Relaxed structures: Sc2S3

In Sc2S3, one Sc atom in 16 (site 2 of 2) was replaced by Co, Ni or Ga. All runs used one cell of 40 atoms, in which the atoms and the lattice relaxed.

Co substituting for Sc (site 2 of 2) in Sc2S3 (Fddd), 1 in 16, relaxed in HSE06:
40
Lattice="-7.3576 -0.0514 0 0.0727 10.3315 0 -0.0364 -5.1657 -11.0159" pbc="T T T"
S -1.957 -5.179 -11.015
Co -5.536 -2.621 -11.002
S -1.758 -0.012 -11.015
Sc -1.821 2.57 -10.955
S -7.351 -2.633 -9.316
S -3.722 -2.61 -9.316
S -7.259 2.457 -9.256
S -3.741 2.631 -9.256
Sc -7.301 -0.122 -9.202
Sc -3.699 5.211 -9.202
Sc -1.858 -2.596 -7.409
Sc -5.5 2.544 -7.353
S -1.764 -0.061 -7.305
S -5.559 0.002 -7.279
S -5.441 5.087 -7.279
S -1.878 5.201 -7.305
Sc -3.662 -0.022 -5.563
Sc 0.02 5.162 -5.563
S -3.612 -2.6 -5.531
S -0.103 -2.591 -5.531
Sc -7.353 -0.058 -5.465
S -7.281 2.531 -5.499
S -3.719 2.557 -5.499
Sc -3.647 5.147 -5.465
S -5.448 0.005 -3.738
S -1.896 -0.046 -3.713
Sc -5.5 2.544 -3.67
S -5.552 5.084 -3.738
S -1.746 5.186 -3.713
Sc -1.785 7.736 -3.674
Sc -3.704 -0.001 -1.818
Sc -7.296 5.089 -1.818
S 0.005 7.691 -1.771
S -3.575 7.781 -1.771
S -7.107 2.543 -1.612
S -3.893 2.546 -1.612
Sc -5.464 7.71 -0.06
S -5.479 0.117 -0.005
Sc -1.821 2.57 -0.024
S -5.521 4.972 -0.005

Co substituting for Sc (site 2 of 2) in Sc2S3 (Fddd), 1 in 16, relaxed in PBEsol:
40
Lattice="-7.2561 -0.0574 0 0.0812 10.1795 0 -0.0406 -5.0898 -10.8785" pbc="T T T"
S -1.913 -5.101 -10.874
S -1.755 -0.017 -10.874
Co -5.462 -2.588 -10.839
Sc -1.794 2.531 -10.826
S -7.218 -2.642 -9.181
S -3.706 -2.533 -9.181
Sc -7.186 -0.142 -9.088
S -7.178 2.433 -9.118
S -3.666 2.571 -9.118
Sc -3.658 5.145 -9.088
Sc -1.834 -2.559 -7.342
Sc -5.422 2.502 -7.269
S -5.456 -0.03 -7.209
S -1.753 -0.035 -7.238
S -5.388 5.034 -7.209
S -1.835 5.096 -7.238
S -3.586 -2.563 -5.47
S -0.083 -2.556 -5.47
Sc -3.604 -0.021 -5.486
Sc 0.016 5.082 -5.486
Sc -7.249 -0.069 -5.409
S -7.208 2.483 -5.431
S -3.636 2.52 -5.431
Sc -3.595 5.073 -5.409
S -5.389 -0.024 -3.674
S -5.455 5.028 -3.674
S -1.847 -0.021 -3.642
Sc -5.422 2.502 -3.629
S -1.741 5.082 -3.642
Sc -1.753 7.62 -3.625
Sc -3.653 0 -1.799
Sc -7.191 5.004 -1.799
S -3.537 7.64 -1.77
S 0.031 7.601 -1.77
S -7.007 2.471 -1.59
S -3.837 2.533 -1.59
S -5.443 0.12 -0.006
Sc -1.794 2.531 -0.021
S -5.4 4.884 -0.006
Sc -5.381 7.592 -0.049

Co substituting for Sc (site 2 of 2) in Sc2S3 (Fddd), 1 in 16, relaxed in r2SCAN:
40
Lattice="-7.3548 -0.0518 0 0.0733 10.3345 0 -0.0367 -5.1673 -11.0257" pbc="T T T"
Co -5.534 -2.623 -11.017
S -1.761 -0.013 -11.022
Sc -1.82 2.571 -10.965
S -1.88 5.154 -11.022
S -7.34 -2.642 -9.317
S -3.729 -2.603 -9.317
S -7.261 2.462 -9.259
S -3.734 2.628 -9.259
Sc -7.295 -0.126 -9.207
Sc -3.701 5.216 -9.207
Sc -1.857 -2.597 -7.421
Sc -5.498 2.545 -7.364
S -1.767 -0.056 -7.316
S -5.55 -0.004 -7.29
S -5.446 5.093 -7.29
S -1.873 5.198 -7.316
Sc -3.66 -0.021 -5.566
Sc 0.019 5.162 -5.566
S -3.616 -2.601 -5.536
S -0.099 -2.593 -5.536
Sc -7.349 -0.059 -5.47
S -7.283 2.531 -5.504
S -3.712 2.559 -5.504
Sc -3.646 5.148 -5.47
S -5.451 0 -3.736
S -1.889 -0.041 -3.71
Sc -5.498 2.545 -3.67
S -5.545 5.089 -3.736
S -1.752 5.182 -3.71
Sc -1.784 7.738 -3.673
Sc -3.701 0 -1.822
Sc -7.295 5.089 -1.822
S 0.01 7.698 -1.778
S -3.577 7.778 -1.778
S -7.117 2.538 -1.624
S -3.879 2.552 -1.624
Sc -5.461 7.712 -0.06
S -5.484 0.114 -0.005
Sc -1.82 2.571 -0.021
S -5.512 4.976 -0.005

Co substituting for Sc (site 2 of 2) in Sc2S3 (Fddd), 1 in 16, relaxed in r2SCAN+rVV10:
40
Lattice="-7.3141 -0.0509 0 0.0719 10.2828 0 -0.0359 -5.1414 -10.9797" pbc="T T T"
S -1.93 -5.153 -10.976
Co -5.504 -2.609 -10.967
S -1.763 -0.013 -10.976
Sc -1.811 2.558 -10.923
S -7.288 -2.639 -9.27
S -3.719 -2.579 -9.27
Sc -7.252 -0.123 -9.169
S -7.232 2.461 -9.21
S -3.703 2.604 -9.21
Sc -3.683 5.189 -9.169
Sc -1.846 -2.583 -7.396
S -5.51 -0.014 -7.268
S -1.766 -0.045 -7.296
Sc -5.468 2.533 -7.334
S -5.425 5.079 -7.268
S -1.855 5.161 -7.296
S -3.607 -2.588 -5.515
S -0.086 -2.579 -5.515
Sc -7.309 -0.059 -5.452
Sc -3.638 -0.021 -5.539
S -7.257 2.518 -5.48
S -3.679 2.547 -5.48
Sc -3.626 5.124 -5.452
Sc 0.017 5.137 -5.539
S -5.43 -0.01 -3.712
S -1.87 -0.029 -3.684
Sc -5.468 2.533 -3.655
S -5.506 5.075 -3.712
S -1.751 5.145 -3.684
Sc -1.775 7.699 -3.657
Sc -3.682 0 -1.815
Sc -7.253 5.065 -1.815
S -3.567 7.729 -1.78
S 0.018 7.67 -1.78
S -7.085 2.515 -1.623
S -3.851 2.55 -1.623
Sc -5.432 7.674 -0.054
S -5.47 0.109 -0.005
Sc -1.811 2.558 -0.021
S -5.465 4.956 -0.005

Ni substituting for Sc (site 2 of 2) in Sc2S3 (Fddd), 1 in 16, spin-polarized, relaxed in HSE06:
40
Lattice="-7.3457 -0.0241 0 0.0331 10.4327 0 -0.0165 -5.2163 -11.0065" pbc="T T T"
Ni -5.518 -2.626 -10.952
Sc -1.828 2.602 -10.943
S -3.717 -2.662 -9.313
S -7.318 -2.59 -9.313
Sc -7.28 -0.044 -9.216
S -7.287 2.52 -9.215
S -3.715 2.66 -9.215
Sc -3.722 5.224 -9.216
Sc -1.845 -2.614 -7.371
S -1.765 -0.08 -7.304
S -5.553 0.042 -7.276
Sc -5.501 2.59 -7.344
S -5.448 5.138 -7.276
S -1.891 5.284 -7.304
Sc -3.659 -0.006 -5.561
Sc 0.003 5.21 -5.561
S -3.605 -2.615 -5.528
S -0.085 -2.613 -5.528
Sc -0.002 -0.005 -5.465
S -7.287 2.582 -5.49
S -3.715 2.599 -5.49
Sc -3.654 5.209 -5.465
S -1.9 -0.05 -3.713
S -5.449 0.041 -3.743
Sc -5.501 2.59 -3.681
S -5.553 5.139 -3.743
S -1.757 5.254 -3.713
Sc -1.812 7.818 -3.664
Sc -3.716 -0.042 -1.81
Sc -7.286 5.222 -1.81
S -0.038 7.777 -1.78
S -3.585 7.86 -1.78
S -7.108 2.623 -1.619
S -3.894 2.557 -1.619
S -1.917 -0.002 -0.007
Sc -1.828 2.602 -0.01
S -5.525 5.219 -0.016
S -1.74 5.206 -0.007
Sc -5.484 7.806 -0.037
S -5.444 10.394 -0.016

Ni substituting for Sc (site 2 of 2) in Sc2S3 (Fddd), 1 in 16, spin-polarized, relaxed in PBEsol:
40
Lattice="-7.2468 -0.0353 0 0.0491 10.2685 0 -0.0245 -5.1342 -10.8654" pbc="T T T"
Ni -5.447 -2.594 -10.802
Sc -1.799 2.558 -10.814
S -7.19 -2.603 -9.179
S -3.704 -2.585 -9.179
Sc -7.177 -0.073 -9.093
S -7.199 2.486 -9.083
S -3.647 2.595 -9.083
Sc -3.668 5.154 -9.093
Sc -1.824 -2.576 -7.314
Sc -5.423 2.541 -7.255
S -1.756 -0.053 -7.235
S -5.453 0.005 -7.205
S -5.392 5.076 -7.205
S -1.842 5.169 -7.235
S -3.58 -2.578 -5.47
S -0.068 -2.574 -5.47
Sc -3.605 -0.009 -5.481
Sc 0.006 5.126 -5.481
Sc -7.245 -0.042 -5.406
S -7.212 2.528 -5.417
S -3.633 2.553 -5.417
Sc -3.6 5.124 -5.406
S -5.39 0.005 -3.674
S -5.455 5.076 -3.674
S -1.85 -0.027 -3.641
Sc -5.423 2.541 -3.625
S -1.749 5.144 -3.641
Sc -1.775 7.693 -3.62
Sc -3.658 -0.031 -1.791
Sc -7.187 5.112 -1.791
S -3.547 7.712 -1.777
S -0.002 7.673 -1.777
S -7 2.541 -1.58
S -3.845 2.54 -1.58
S -5.436 -0.009 -0.014
S -1.863 -0.006 -0.003
Sc -1.799 2.558 -0.018
S -5.41 5.09 -0.014
S -1.736 5.123 -0.003
Sc -5.398 7.675 -0.034

Ni substituting for Sc (site 2 of 2) in Sc2S3 (Fddd), 1 in 16, spin-polarized, relaxed in r2SCAN:
40
Lattice="-7.3405 -0.0297 0 0.0411 10.4291 0 -0.0205 -5.2146 -11.0116" pbc="T T T"
Ni -5.516 -2.63 -10.973
Sc -1.825 2.6 -10.95
S -3.733 -2.653 -9.317
S -7.298 -2.606 -9.317
Sc -7.272 -0.057 -9.216
S -7.282 2.516 -9.217
S -3.708 2.654 -9.217
Sc -3.718 5.227 -9.216
Sc -1.845 -2.615 -7.386
Sc -5.495 2.585 -7.35
S -1.768 -0.076 -7.314
S -5.541 0.032 -7.284
S -5.449 5.138 -7.284
S -1.882 5.276 -7.314
Sc -3.655 -0.006 -5.561
Sc 0.005 5.206 -5.561
S -3.607 -2.616 -5.536
S -0.083 -2.613 -5.536
Sc 0 -0.004 -5.468
S -7.285 2.575 -5.49
S -3.706 2.595 -5.49
Sc -3.649 5.203 -5.468
S -5.449 0.031 -3.737
S -1.89 -0.046 -3.708
Sc -5.495 2.585 -3.67
S -5.542 5.139 -3.737
S -1.76 5.246 -3.708
Sc -1.804 7.814 -3.663
Sc -3.71 -0.035 -1.812
Sc -7.281 5.205 -1.812
S -0.025 7.775 -1.786
S -3.584 7.854 -1.786
S -7.107 2.609 -1.616
S -3.884 2.561 -1.616
S -5.482 -0.029 -0.015
S -1.909 -0.005 -0.003
Sc -1.825 2.6 -0.015
S -5.509 5.199 -0.015
S -1.74 5.205 -0.003
Sc -5.475 7.8 -0.04

Ni substituting for Sc (site 2 of 2) in Sc2S3 (Fddd), 1 in 16, spin-polarized, relaxed in r2SCAN+rVV10:
40
Lattice="-7.3015 -0.0306 0 0.0424 10.3722 0 -0.0212 -5.1861 -10.9651" pbc="T T T"
Ni -5.487 -2.616 -10.927
Sc -1.815 2.585 -10.908
S -7.251 -2.606 -9.268
S -3.722 -2.626 -9.268
Sc -7.233 -0.059 -9.176
S -7.251 2.511 -9.17
S -3.68 2.629 -9.17
Sc -3.698 5.2 -9.176
Sc -1.836 -2.601 -7.364
S -1.767 -0.064 -7.293
S -5.503 0.019 -7.262
Sc -5.466 2.57 -7.32
S -5.428 5.121 -7.262
S -1.863 5.235 -7.293
S -3.6 -2.603 -5.514
S -0.072 -2.599 -5.514
Sc -3.635 -0.007 -5.534
S -7.259 2.56 -5.467
S -3.672 2.58 -5.467
Sc 0.005 5.178 -5.534
Sc 0 -0.005 -5.449
Sc -3.629 5.175 -5.449
S -5.428 0.019 -3.713
S -1.871 -0.034 -3.681
Sc -5.466 2.57 -3.655
S -5.503 5.122 -3.713
S -1.758 5.205 -3.681
Sc -1.794 7.772 -3.648
Sc -3.69 -0.033 -1.805
Sc -7.241 5.173 -1.805
S -0.014 7.743 -1.788
S -3.573 7.8 -1.788
S -7.076 2.582 -1.616
S -3.855 2.558 -1.616
S -5.466 -0.023 -0.014
S -1.886 -0.005 -0.002
Sc -1.815 2.585 -0.013
S -5.465 5.163 -0.014
S -1.743 5.176 -0.002
Sc -5.444 7.756 -0.036

Ga substituting for Sc (site 2 of 2) in Sc2S3 (Fddd), 1 in 16, relaxed in HSE06:
40
Lattice="-7.3855 -0.0175 0 0.0245 10.405 0 -0.0122 -5.2025 -11.0367" pbc="T T T"
S -1.774 -0.003 -11.034
Sc -1.84 2.597 -10.974
S -1.906 5.197 -11.034
S -3.687 -2.656 -9.296
S -0.018 -2.555 -9.296
S -7.314 2.524 -9.255
S -3.752 2.652 -9.255
Sc -7.362 -0.035 -9.207
Sc -3.704 5.212 -9.207
Sc -1.852 -2.606 -7.38
Sc -5.533 2.588 -7.366
S -1.776 -0.063 -7.301
S -5.594 0.04 -7.291
S -5.472 5.137 -7.291
S -1.905 5.257 -7.301
Sc -3.686 -0.009 -5.573
Sc 0.005 5.202 -5.573
S -3.62 -2.606 -5.525
S -0.085 -2.605 -5.525
Sc -7.383 -0.025 -5.469
S -7.315 2.582 -5.514
S -3.751 2.594 -5.514
Sc -3.683 5.201 -5.469
S -1.909 -0.052 -3.732
S -5.47 0.043 -3.745
Sc -5.533 2.588 -3.702
S -5.596 5.133 -3.745
S -1.772 5.246 -3.732
Sc -1.828 7.799 -3.675
Sc -3.699 -0.014 -1.829
Sc -7.367 5.19 -1.829
S -0.045 7.748 -1.772
S -3.611 7.851 -1.772
S -7.249 2.62 -1.704
S -3.817 2.556 -1.704
S -5.474 0.01 -0.001
Ga -5.533 2.588 -0.033
Sc -1.84 2.597 -0.028
S -5.592 5.166 -0.001
Sc -5.521 7.791 -0.046

Ga substituting for Sc (site 2 of 2) in Sc2S3 (Fddd), 1 in 16, relaxed in PBEsol:
40
Lattice="-7.2986 -0.013 0 0.0182 10.2693 0 -0.0091 -5.1346 -10.9076" pbc="T T T"
S -5.434 -5.122 -10.906
S -5.523 -0.033 -10.906
S -1.784 -0.001 -10.906
Sc -1.82 2.564 -10.856
S -1.856 5.129 -10.906
S -3.651 -2.604 -9.163
S -0.008 -2.537 -9.163
Sc -7.288 -0.022 -9.092
S -7.247 2.522 -9.128
S -3.692 2.593 -9.128
Sc -3.651 5.137 -9.092
Sc -1.829 -2.571 -7.301
Sc -5.469 2.558 -7.284
S -5.513 0.02 -7.227
S -1.774 -0.037 -7.231
S -5.426 5.095 -7.227
S -1.866 5.166 -7.231
S -3.599 -2.571 -5.46
S -0.059 -2.57 -5.46
Sc -3.645 -0.006 -5.5
Sc 0.005 5.135 -5.5
Sc -7.295 -0.02 -5.413
S -7.255 2.552 -5.449
S -3.683 2.563 -5.449
Sc -3.644 5.135 -5.413
S -5.423 0.023 -3.682
S -1.868 -0.029 -3.672
Sc -5.469 2.558 -3.658
S -5.516 5.092 -3.682
S -1.772 5.157 -3.672
Sc -1.811 7.699 -3.629
Sc -3.648 -0.012 -1.816
Sc 0.007 5.14 -1.816
S -3.591 7.728 -1.771
S -0.031 7.669 -1.771
S -3.752 2.544 -1.707
S -7.187 2.571 -1.707
Ga -5.469 2.558 -0.023
Sc -1.82 2.564 -0.028
Sc -5.46 7.692 -0.039

Ga substituting for Sc (site 2 of 2) in Sc2S3 (Fddd), 1 in 16, relaxed in r2SCAN:
40
Lattice="-7.3845 -0.0174 0 0.0243 10.4095 0 -0.0122 -5.2047 -11.0492" pbc="T T T"
S -1.78 -0.003 -11.046
Sc -1.84 2.598 -10.988
S -1.9 5.199 -11.046
S -3.691 -2.653 -9.301
S -0.014 -2.56 -9.301
S -7.317 2.531 -9.261
S -3.747 2.648 -9.261
Sc -7.363 -0.034 -9.213
Sc -3.702 5.213 -9.213
Sc -1.852 -2.607 -7.393
Sc -5.532 2.589 -7.377
S -1.781 -0.058 -7.314
S -5.588 0.035 -7.304
S -5.477 5.144 -7.304
S -1.899 5.254 -7.314
Sc -3.686 -0.008 -5.577
Sc 0.006 5.204 -5.577
S -3.624 -2.608 -5.531
S -0.081 -2.606 -5.531
Sc -7.381 -0.025 -5.476
S -7.319 2.583 -5.519
S -3.745 2.596 -5.519
Sc -3.683 5.204 -5.476
S -5.474 0.038 -3.743
S -1.903 -0.047 -3.731
Sc -5.532 2.589 -3.704
S -5.59 5.141 -3.743
S -1.777 5.244 -3.731
Sc -1.828 7.803 -3.676
Sc -3.696 -0.013 -1.835
Sc -7.369 5.192 -1.835
S -0.039 7.755 -1.779
S -3.617 7.85 -1.779
S -7.255 2.616 -1.713
S -3.809 2.562 -1.713
S -5.477 0.013 0
Ga -5.532 2.589 -0.034
Sc -1.84 2.598 -0.028
S -5.587 5.166 0
Sc -5.52 7.794 -0.046

Ga substituting for Sc (site 2 of 2) in Sc2S3 (Fddd), 1 in 16, relaxed in r2SCAN+rVV10:
40
Lattice="-7.3442 -0.017 0 0.0238 10.3551 0 -0.0119 -5.1775 -11.0021" pbc="T T T"
S -1.783 -0.003 -10.999
S -1.877 5.172 -10.999
Sc -1.83 2.585 -10.945
S -7.349 -2.575 -9.252
S -3.679 -2.628 -9.252
Sc -7.324 -0.033 -9.173
S -7.287 2.529 -9.213
S -3.718 2.623 -9.213
Sc -3.68 5.185 -9.173
Sc -1.842 -2.593 -7.366
S -5.549 0.024 -7.283
S -1.78 -0.047 -7.292
Sc -5.502 2.576 -7.346
S -5.455 5.128 -7.283
S -1.88 5.216 -7.292
S -3.616 -2.594 -5.508
S -0.068 -2.592 -5.508
Sc -7.341 -0.025 -5.456
Sc -3.666 -0.008 -5.55
S -7.292 2.57 -5.495
S -3.712 2.582 -5.495
Sc -3.663 5.177 -5.456
Sc 0.005 5.177 -5.55
S -5.453 0.027 -3.719
S -1.884 -0.036 -3.707
Sc -5.502 2.576 -3.685
S -5.551 5.125 -3.719
S -1.777 5.205 -3.707
Sc -1.818 7.762 -3.66
Sc -3.676 -0.012 -1.828
Sc -7.328 5.164 -1.828
S -0.03 7.726 -1.781
S -3.606 7.799 -1.781
S -7.224 2.593 -1.714
S -3.781 2.559 -1.714
S -5.46 0.015 0.001
Ga -5.502 2.576 -0.03
Sc -1.83 2.585 -0.027
S -5.544 5.137 0.001
Sc -5.49 7.754 -0.042
